Relaxed structures: Au

In pure Au, one Au atom in 27 was replaced by Li, Cd or In. All runs used one cell of 27 atoms, in which the atoms and the lattice relaxed.

Au (Fm-3m), relaxed in r2SCAN+SOC:
{"group": "Fm-3m", "cell": {"a": 4.11}, "sites": [["Au", "4a", 0, 0, 0]]}

Li substituting for Au in Au (Fm-3m), 1 in 27, relaxed in r2SCAN:
{"group": "Fm-3m", "cell": {"a": 12.334}, "sites": [["Au", "24e", 0, 0, 0.3329], ["Au", "32f", 0.1669, 0.1669, 0.3331], ["Au", "48h", 0, 0.1643, 0.1643], ["Li", "4a", 0, 0, 0]]}

Li substituting for Au in Au (Fm-3m), 1 in 27, relaxed in PBEsol:
{"group": "Fm-3m", "cell": {"a": 12.213}, "sites": [["Au", "24e", 0, 0, 0.3329], ["Au", "32f", 0.1669, 0.1669, 0.3331], ["Au", "48h", 0, 0.1645, 0.1645], ["Li", "4a", 0, 0, 0]]}

Li substituting for Au in Au (Fm-3m), 1 in 27, relaxed in r2SCAN+SOC:
{"group": "Fm-3m", "cell": {"a": 12.294}, "sites": [["Au", "24e", 0, 0, 0.3329], ["Au", "32f", 0.167, 0.167, 0.333], ["Au", "48h", 0, 0.1643, 0.1643], ["Li", "4a", 0, 0, 0]]}

Li substituting for Au in Au (Fm-3m), 1 in 27, relaxed in HSE06:
{"group": "Fm-3m", "cell": {"a": 12.344}, "sites": [["Au", "24e", 0, 0, 0.3329], ["Au", "32f", 0.167, 0.167, 0.333], ["Au", "48h", 0, 0.1645, 0.1645], ["Li", "4a", 0, 0, 0]]}

Cd substituting for Au in Au (Fm-3m), 1 in 27, relaxed in r2SCAN:
{"group": "Fm-3m", "cell": {"a": 12.39}, "sites": [["Au", "24e", 0, 0, 0.3335], ["Au", "32f", 0.1667, 0.1667, 0.3333], ["Au", "48h", 0, 0.1666, 0.1666], ["Cd", "4a", 0, 0, 0]]}

Cd substituting for Au in Au (Fm-3m), 1 in 27, relaxed in PBEsol:
{"group": "Fm-3m", "cell": {"a": 12.262}, "sites": [["Au", "24e", 0, 0, 0.3335], ["Au", "32f", 0.1667, 0.1667, 0.3333], ["Au", "48h", 0, 0.1667, 0.1667], ["Cd", "4a", 0, 0, 0]]}

Cd substituting for Au in Au (Fm-3m), 1 in 27, relaxed in r2SCAN+SOC:
{"group": "Fm-3m", "cell": {"a": 12.348}, "sites": [["Au", "24e", 0, 0, 0.3334], ["Au", "32f", 0.1667, 0.1667, 0.3333], ["Au", "48h", 0, 0.1666, 0.1666], ["Cd", "4a", 0, 0, 0]]}

Cd substituting for Au in Au (Fm-3m), 1 in 27, relaxed in HSE06:
{"group": "Fm-3m", "cell": {"a": 12.4}, "sites": [["Au", "24e", 0, 0, 0.3335], ["Au", "32f", 0.1667, 0.1667, 0.3333], ["Au", "48h", 0, 0.1667, 0.1667], ["Cd", "4a", 0, 0, 0]]}

In substituting for Au in Au (Fm-3m), 1 in 27, relaxed in r2SCAN:
{"group": "Fm-3m", "cell": {"a": 12.403}, "sites": [["Au", "24e", 0, 0, 0.334], ["Au", "32f", 0.1667, 0.1667, 0.3333], ["Au", "48h", 0, 0.1668, 0.1668], ["In", "4a", 0, 0, 0]]}

In substituting for Au in Au (Fm-3m), 1 in 27, relaxed in PBEsol:
{"group": "Fm-3m", "cell": {"a": 12.277}, "sites": [["Au", "24e", 0, 0, 0.3338], ["Au", "32f", 0.1667, 0.1667, 0.3333], ["Au", "48h", 0, 0.1669, 0.1669], ["In", "4a", 0, 0, 0]]}

In substituting for Au in Au (Fm-3m), 1 in 27, relaxed in r2SCAN+SOC:
{"group": "Fm-3m", "cell": {"a": 12.36}, "sites": [["Au", "24e", 0, 0, 0.3339], ["Au", "32f", 0.1667, 0.1667, 0.3333], ["Au", "48h", 0, 0.1669, 0.1669], ["In", "4a", 0, 0, 0]]}

In substituting for Au in Au (Fm-3m), 1 in 27, relaxed in HSE06:
{"group": "Fm-3m", "cell": {"a": 12.411}, "sites": [["Au", "24e", 0, 0, 0.334], ["Au", "32f", 0.1667, 0.1667, 0.3333], ["Au", "48h", 0, 0.1669, 0.1669], ["In", "4a", 0, 0, 0]]}
